Relaxed structures: NaScS2

In NaScS2, every Sc atom was replaced by Al or In. Each began in the structure of NaScS2, and the atoms and the lattice relaxed within its symmetry.

NaScS2 (R3m), relaxed in AM05 (SIESTA):
{"group": "R3m", "cell": {"a": 3.705, "c": 20.309}, "sites": [["Na", "3a", 0, 0, 0.9999], ["S", "3a", 0, 0, 0.2346], ["S", "3a", 0, 0, 0.4267], ["Sc", "3a", 0, 0, 0.8304]]}

NaAlS2 (R3m), relaxed in AM05 (SIESTA):
{"group": "R3m", "cell": {"a": 3.542, "c": 20.118}, "sites": [["Al", "3a", 0, 0, 0.8309], ["Na", "3a", 0, 0, 0.9984], ["S", "3a", 0, 0, 0.2306], ["S", "3a", 0, 0, 0.4316]]}

NaInS2 (R3m), relaxed in AM05 (SIESTA):
{"group": "R3m", "cell": {"a": 3.809, "c": 20.612}, "sites": [["In", "3a", 0, 0, 0.8308], ["Na", "3a", 0, 0, 0.999], ["S", "3a", 0, 0, 0.2361], ["S", "3a", 0, 0, 0.4256]]}

NaInS2 (R3m), held on the lattice of NaScS2, relaxed in r2SCAN (VASP):
{"group": "R3m", "cell": {"a": 3.738, "c": 20.264}, "sites": [["In", "3a", 0, 0, 0.8307], ["Na", "3a", 0, 0, 0.9989], ["S", "3a", 0, 0, 0.2375], ["S", "3a", 0, 0, 0.4243]]}

NaInS2 (R3m), held on the lattice of NaScS2, relaxed in PBEsol (Quantum ESPRESSO):
{"group": "R3m", "cell": {"a": 3.7, "c": 20.203}, "sites": [["In", "3a", 0, 0, 0.1692], ["Na", "3a", 0, 0, 0.0012], ["S", "3a", 0, 0, 0.5758], ["S", "3a", 0, 0, 0.7623]]}

NaInS2 (R3m), held on the lattice of NaScS2, relaxed in AM05 (SIESTA):
{"group": "R3m", "cell": {"a": 3.705, "c": 20.307}, "sites": [["In", "3a", 0, 0, 0.8308], ["Na", "3a", 0, 0, 0.9988], ["S", "3a", 0, 0, 0.2382], ["S", "3a", 0, 0, 0.4238]]}
